Relaxed structures: TiWMoAl

Films of TiWMoAl with (110) faces were cut to different thicknesses. Each has the bulk's composition, and bare surfaces. The in-plane lattice was held at the bulk's, and all atoms relaxed.

TiWMoAl (F-43m), relaxed in r2SCAN+SOC:
{"group": "F-43m", "cell": {"a": 6.289}, "sites": [["Al", "4b", 0, 0, 0.5], ["Mo", "4a", 0, 0, 0], ["Ti", "4d", 0.25, 0.25, 0.75], ["W", "4c", 0.25, 0.25, 0.25]]}

The (110) surface of TiWMoAl (F-43m), 4.4 Å film, relaxed in r2SCAN:
8
Lattice="6.2884 0 0 0 4.4466 0 0 0 15.211" pbc="T T F"
Al 6.152 2.223 6.194
Mo 3.306 2.223 6.496
Ti 1.468 0 6.603
W 4.795 0 6.843
W 1.65 2.223 8.368
Ti 4.612 2.223 8.608
Mo 0.162 0 8.715
Al 3.008 0 9.018

The (110) surface of TiWMoAl (F-43m), 4.4 Å film, relaxed in PBEsol:
8
Lattice="6.2537 0 0 0 4.422 0 0 0 15.211" pbc="T T F"
Al 6.122 2.211 6.173
Mo 3.282 2.211 6.513
Ti 1.479 0 6.613
W 4.751 0 6.84
W 1.624 2.211 8.371
Ti 4.606 2.211 8.598
Mo 0.155 0 8.698
Al 2.995 0 9.038

The (110) surface of TiWMoAl (F-43m), 4.4 Å film, relaxed in r2SCAN+SOC:
8
Lattice="6.2893 0 0 0 4.4472 0 0 0 15.211" pbc="T T F"
Al 6.155 2.224 6.198
Mo 3.305 2.224 6.497
Ti 1.469 0 6.601
W 4.794 0 6.836
W 1.649 2.224 8.375
Ti 4.614 2.224 8.61
Mo 0.16 0 8.714
Al 3.011 0 9.013

The (110) surface of TiWMoAl (F-43m), 6.6 Å film, relaxed in r2SCAN:
12
Lattice="6.2884 0 0 0 4.4466 0 0 0 17.422" pbc="T T F"
Ti 1.631 0 6.414
Al 6.249 2.223 6.422
W 4.671 0 6.561
Mo 3.21 2.223 6.627
Mo 0.026 0 8.711
Al 3.083 0 8.711
W 1.544 2.223 8.711
Ti 4.7 2.223 8.711
Mo 3.21 2.223 10.795
W 4.671 0 10.861
Ti 1.631 0 11.008
Al 6.249 2.223 11

The (110) surface of TiWMoAl (F-43m), 6.6 Å film, relaxed in PBEsol:
12
Lattice="6.2537 0 0 0 4.422 0 0 0 17.422" pbc="T T F"
Ti 1.637 0 6.424
Al 6.216 2.211 6.42
W 4.634 0 6.57
Mo 3.188 2.211 6.651
Mo 0.023 0 8.711
Al 3.067 0 8.711
W 1.524 2.211 8.711
Ti 4.686 2.211 8.711
Mo 3.188 2.211 10.771
W 4.634 0 10.852
Ti 1.637 0 10.998
Al 6.216 2.211 11.002

The (110) surface of TiWMoAl (F-43m), 6.6 Å film, relaxed in r2SCAN+SOC:
12
Lattice="6.2893 0 0 0 4.4472 0 0 0 17.422" pbc="T T F"
Ti 1.627 0 6.414
Al 6.249 2.224 6.421
W 4.675 0 6.567
Mo 3.209 2.224 6.624
Mo 0.029 0 8.711
Al 3.08 0 8.711
W 1.549 2.224 8.711
Ti 4.7 2.224 8.711
Mo 3.209 2.224 10.798
W 4.675 0 10.855
Ti 1.627 0 11.008
Al 6.249 2.224 11.001

The (110) surface of TiWMoAl (F-43m), 8.8 Å film, relaxed in r2SCAN:
16
Lattice="6.2884 0 0 0 4.4466 0 0 0 19.6331" pbc="T T F"
Al 6.244 2.223 6.36
Ti 1.628 0 6.451
Mo 3.188 2.223 6.597
W 4.694 0 6.657
W 1.568 2.223 8.638
Mo 0.043 0 8.705
Ti 4.689 2.223 8.651
Al 3.099 0 8.79
Al 6.243 2.223 10.843
Mo 3.187 2.223 10.928
Ti 1.545 0 10.982
W 4.712 0 10.995
Mo 0.044 0 13.036
W 1.55 2.223 12.976
Ti 4.773 2.223 13.182
Al 3.1 0 13.273

The (110) surface of TiWMoAl (F-43m), 8.8 Å film, relaxed in PBEsol:
16
Lattice="6.2537 0 0 0 4.422 0 0 0 19.6331" pbc="T T F"
Al 6.21 2.211 6.358
Ti 1.63 0 6.473
Mo 3.17 2.211 6.621
W 4.661 0 6.674
W 1.554 2.211 8.642
Mo 0.041 0 8.712
Ti 4.669 2.211 8.652
Al 3.08 0 8.803
Al 6.207 2.211 10.83
Mo 3.168 2.211 10.921
Ti 1.542 0 10.981
W 4.681 0 10.991
Mo 0.043 0 13.012
W 1.534 2.211 12.959
Ti 4.757 2.211 13.16
Al 3.083 0 13.275

The (110) surface of TiWMoAl (F-43m), 8.8 Å film, relaxed in r2SCAN+SOC:
16
Lattice="6.2893 0 0 0 4.4472 0 0 0 19.6331" pbc="T T F"
Ti 1.631 0 6.446
Al 6.245 2.224 6.368
W 4.691 0 6.649
Mo 3.191 2.224 6.602
W 1.568 2.224 8.644
Mo 0.04 0 8.703
Ti 4.691 2.224 8.656
Al 3.1 0 8.784
Al 6.245 2.224 10.849
Mo 3.185 2.224 10.93
Ti 1.546 0 10.977
W 4.713 0 10.99
Mo 0.046 0 13.032
W 1.547 2.224 12.984
Ti 4.776 2.224 13.187
Al 3.1 0 13.265
